Relaxed structures: GaAs

One point defect at a time was put into GaAs: As-on-Ga antisite; As vacancy. The perfect cell has 54 atoms. Its lattice was held, and the atoms relaxed.

A neutral As-on-Ga antisite in GaAs (F-43m), 54-atom cell, spin-polarized, relaxed in PBE (GPAW):
{"group": "F-43m", "cell": {"a": 17.304}, "sites": [["As", "4a", 0, 0, 0], ["As", "4d", 0.25, 0.25, 0.75], ["As", "16e", 0.0833, 0.0833, 0.4167], ["As", "16e", 0.0866, 0.0866, 0.0866], ["As", "24g", 0.0836, 0.25, 0.25], ["As", "48h", 0.0833, 0.2503, 0.9167], ["Ga", "16e", 0.1665, 0.1665, 0.3335], ["Ga", "16e", 0.1668, 0.1668, 0.6668], ["Ga", "24f", 0, 0, 0.3336], ["Ga", "48h", 0.0009, 0.1676, 0.8324]]}
